Relaxed structures: ZrMoAl6

In ZrMoAl6, every Al atom was replaced by Si or Zn. Each began in the structure of ZrMoAl6, and the atoms and the lattice relaxed within its symmetry.

ZrMoAl6 (P4/mmm), relaxed in BEEF-vdW (VASP):
{"group": "P4/mmm", "cell": {"a": 3.874, "c": 8.666}, "sites": [["Al", "1b", 0, 0, 0.5], ["Al", "1c", 0.5, 0.5, 0], ["Al", "4i", 0, 0.5, 0.2565], ["Mo", "1d", 0.5, 0.5, 0.5], ["Zr", "1a", 0, 0, 0]]}

ZrMoAl6 (P4/mmm), relaxed in r2SCAN+rVV10 (our DFT code):
{"group": "P4/mmm", "cell": {"a": 3.851, "c": 8.601}, "sites": [["Al", "1b", 0, 0, 0.5], ["Al", "1c", 0.5, 0.5, 0], ["Al", "4i", 0, 0.5, 0.2567], ["Mo", "1d", 0.5, 0.5, 0.5], ["Zr", "1a", 0, 0, 0]]}

ZrMoAl6 (P4/mmm), relaxed in HISS (our DFT code):
{"group": "P4/mmm", "cell": {"a": 3.841, "c": 8.588}, "sites": [["Al", "1b", 0, 0, 0.5], ["Al", "1c", 0.5, 0.5, 0], ["Al", "4i", 0, 0.5, 0.2553], ["Mo", "1d", 0.5, 0.5, 0.5], ["Zr", "1a", 0, 0, 0]]}

ZrMoAl6 (P4/mmm), relaxed in LDA (CP2K):
{"group": "P4/mmm", "cell": {"a": 3.802, "c": 8.519}, "sites": [["Al", "1b", 0, 0, 0.5], ["Al", "1c", 0.5, 0.5, 0], ["Al", "4i", 0, 0.5, 0.2565], ["Mo", "1d", 0.5, 0.5, 0.5], ["Zr", "1a", 0, 0, 0]]}

ZrMoSi6 (P4/mmm), spin-polarized, unstable to distortion according to a learned potential, relaxed in r2SCAN (our DFT code):
{"group": "P4/mmm", "cell": {"a": 3.752, "c": 8.326}, "sites": [["Mo", "1d", 0.5, 0.5, 0.5], ["Si", "1b", 0, 0, 0.5], ["Si", "1c", 0.5, 0.5, 0], ["Si", "4i", 0, 0.5, 0.2679], ["Zr", "1a", 0, 0, 0]]}

ZrMoSi6 (P4/mmm), spin-polarized, unstable to distortion according to a learned potential, relaxed in PBEsol (our DFT code):
{"group": "P4/mmm", "cell": {"a": 3.748, "c": 8.249}, "sites": [["Mo", "1d", 0.5, 0.5, 0.5], ["Si", "1b", 0, 0, 0.5], ["Si", "1c", 0.5, 0.5, 0], ["Si", "4i", 0, 0.5, 0.2665], ["Zr", "1a", 0, 0, 0]]}

ZrMoSi6 (P4/mmm), spin-polarized, unstable to distortion according to a learned potential, relaxed in BEEF-vdW (VASP):
{"group": "P4/mmm", "cell": {"a": 3.769, "c": 8.344}, "sites": [["Mo", "1d", 0.5, 0.5, 0.5], ["Si", "1b", 0, 0, 0.5], ["Si", "1c", 0.5, 0.5, 0], ["Si", "4i", 0, 0.5, 0.2661], ["Zr", "1a", 0, 0, 0]]}

ZrMoSi6 (P4/mmm), spin-polarized, unstable to distortion according to a learned potential, relaxed in r2SCAN+rVV10 (our DFT code):
{"group": "P4/mmm", "cell": {"a": 3.746, "c": 8.302}, "sites": [["Mo", "1d", 0.5, 0.5, 0.5], ["Si", "1b", 0, 0, 0.5], ["Si", "1c", 0.5, 0.5, 0], ["Si", "4i", 0, 0.5, 0.2675], ["Zr", "1a", 0, 0, 0]]}

ZrMoSi6 (P4/mmm), spin-polarized, unstable to distortion according to a learned potential, relaxed in HISS (our DFT code):
{"group": "P4/mmm", "cell": {"a": 3.731, "c": 8.297}, "sites": [["Mo", "1d", 0.5, 0.5, 0.5], ["Si", "1b", 0, 0, 0.5], ["Si", "1c", 0.5, 0.5, 0], ["Si", "4i", 0, 0.5, 0.2668], ["Zr", "1a", 0, 0, 0]]}

ZrMoSi6 (P4/mmm), spin-polarized, unstable to distortion according to a learned potential, relaxed in HSE06 (our DFT code):
{"group": "P4/mmm", "cell": {"a": 3.751, "c": 8.319}, "sites": [["Mo", "1d", 0.5, 0.5, 0.5], ["Si", "1b", 0, 0, 0.5], ["Si", "1c", 0.5, 0.5, 0], ["Si", "4i", 0, 0.5, 0.2682], ["Zr", "1a", 0, 0, 0]]}

ZrMoZn6 (P4/mmm), unstable to distortion according to a learned potential, relaxed in PBEsol (our DFT code):
{"group": "P4/mmm", "cell": {"a": 3.934, "c": 7.817}, "sites": [["Mo", "1d", 0.5, 0.5, 0.5], ["Zn", "1b", 0, 0, 0.5], ["Zn", "1c", 0.5, 0.5, 0], ["Zn", "4i", 0, 0.5, 0.2631], ["Zr", "1a", 0, 0, 0]]}

ZrMoZn6 (P4/mmm), unstable to distortion according to a learned potential, relaxed in BEEF-vdW (VASP):
{"group": "P4/mmm", "cell": {"a": 4.002, "c": 8.113}, "sites": [["Mo", "1d", 0.5, 0.5, 0.5], ["Zn", "1b", 0, 0, 0.5], ["Zn", "1c", 0.5, 0.5, 0], ["Zn", "4i", 0, 0.5, 0.2632], ["Zr", "1a", 0, 0, 0]]}

ZrMoZn6 (P4/mmm), unstable to distortion according to a learned potential, relaxed in r2SCAN+rVV10 (our DFT code):
{"group": "P4/mmm", "cell": {"a": 3.947, "c": 7.825}, "sites": [["Mo", "1d", 0.5, 0.5, 0.5], ["Zn", "1b", 0, 0, 0.5], ["Zn", "1c", 0.5, 0.5, 0], ["Zn", "4i", 0, 0.5, 0.264], ["Zr", "1a", 0, 0, 0]]}

ZrMoZn6 (P4/mmm), unstable to distortion according to a learned potential, relaxed in HISS (our DFT code):
{"group": "P4/mmm", "cell": {"a": 3.963, "c": 8.007}, "sites": [["Mo", "1d", 0.5, 0.5, 0.5], ["Zn", "1b", 0, 0, 0.5], ["Zn", "1c", 0.5, 0.5, 0], ["Zn", "4i", 0, 0.5, 0.2678], ["Zr", "1a", 0, 0, 0]]}

ZrMoZn6 (P4/mmm), unstable to distortion according to a learned potential, relaxed in HSE06 (our DFT code):
{"group": "P4/mmm", "cell": {"a": 3.977, "c": 8.015}, "sites": [["Mo", "1d", 0.5, 0.5, 0.5], ["Zn", "1b", 0, 0, 0.5], ["Zn", "1c", 0.5, 0.5, 0], ["Zn", "4i", 0, 0.5, 0.2665], ["Zr", "1a", 0, 0, 0]]}

ZrMoZn6 (P4/mmm), unstable to distortion according to a learned potential, relaxed in LDA (CP2K):
{"group": "P4/mmm", "cell": {"a": 3.904, "c": 7.704}, "sites": [["Mo", "1d", 0.5, 0.5, 0.5], ["Zn", "1b", 0, 0, 0.5], ["Zn", "1c", 0.5, 0.5, 0], ["Zn", "4i", 0, 0.5, 0.262], ["Zr", "1a", 0, 0, 0]]}

ZrMoSi6 (P4/mmm), held on the lattice of ZrMoAl6, spin-polarized, relaxed in r2SCAN (our DFT code):
{"group": "P4/mmm", "cell": {"a": 3.857, "c": 8.614}, "sites": [["Mo", "1d", 0.5, 0.5, 0.5], ["Si", "1b", 0, 0, 0.5], ["Si", "1c", 0.5, 0.5, 0], ["Si", "4i", 0, 0.5, 0.2725], ["Zr", "1a", 0, 0, 0]]}

ZrMoSi6 (P4/mmm), held on the lattice of ZrMoAl6, spin-polarized, relaxed in PBEsol (our DFT code):
{"group": "P4/mmm", "cell": {"a": 3.845, "c": 8.605}, "sites": [["Mo", "1d", 0.5, 0.5, 0.5], ["Si", "1b", 0, 0, 0.5], ["Si", "1c", 0.5, 0.5, 0], ["Si", "4i", 0, 0.5, 0.2704], ["Zr", "1a", 0, 0, 0]]}

ZrMoSi6 (P4/mmm), held on the lattice of ZrMoAl6, spin-polarized, relaxed in BEEF-vdW (VASP):
{"group": "P4/mmm", "cell": {"a": 3.874, "c": 8.666}, "sites": [["Mo", "1d", 0.5, 0.5, 0.5], ["Si", "1b", 0, 0, 0.5], ["Si", "1c", 0.5, 0.5, 0], ["Si", "4i", 0, 0.5, 0.2699], ["Zr", "1a", 0, 0, 0]]}

ZrMoSi6 (P4/mmm), held on the lattice of ZrMoAl6, spin-polarized, relaxed in r2SCAN+rVV10 (our DFT code):
{"group": "P4/mmm", "cell": {"a": 3.851, "c": 8.601}, "sites": [["Mo", "1d", 0.5, 0.5, 0.5], ["Si", "1b", 0, 0, 0.5], ["Si", "1c", 0.5, 0.5, 0], ["Si", "4i", 0, 0.5, 0.272], ["Zr", "1a", 0, 0, 0]]}

ZrMoSi6 (P4/mmm), held on the lattice of ZrMoAl6, spin-polarized, relaxed in HISS (our DFT code):
{"group": "P4/mmm", "cell": {"a": 3.841, "c": 8.589}, "sites": [["Mo", "1d", 0.5, 0.5, 0.5], ["Si", "1b", 0, 0, 0.5], ["Si", "1c", 0.5, 0.5, 0], ["Si", "4i", 0, 0.5, 0.2719], ["Zr", "1a", 0, 0, 0]]}

ZrMoSi6 (P4/mmm), held on the lattice of ZrMoAl6, spin-polarized, relaxed in HSE06 (our DFT code):
{"group": "P4/mmm", "cell": {"a": 3.85, "c": 8.618}, "sites": [["Mo", "1d", 0.5, 0.5, 0.5], ["Si", "1b", 0, 0, 0.5], ["Si", "1c", 0.5, 0.5, 0], ["Si", "4i", 0, 0.5, 0.2721], ["Zr", "1a", 0, 0, 0]]}
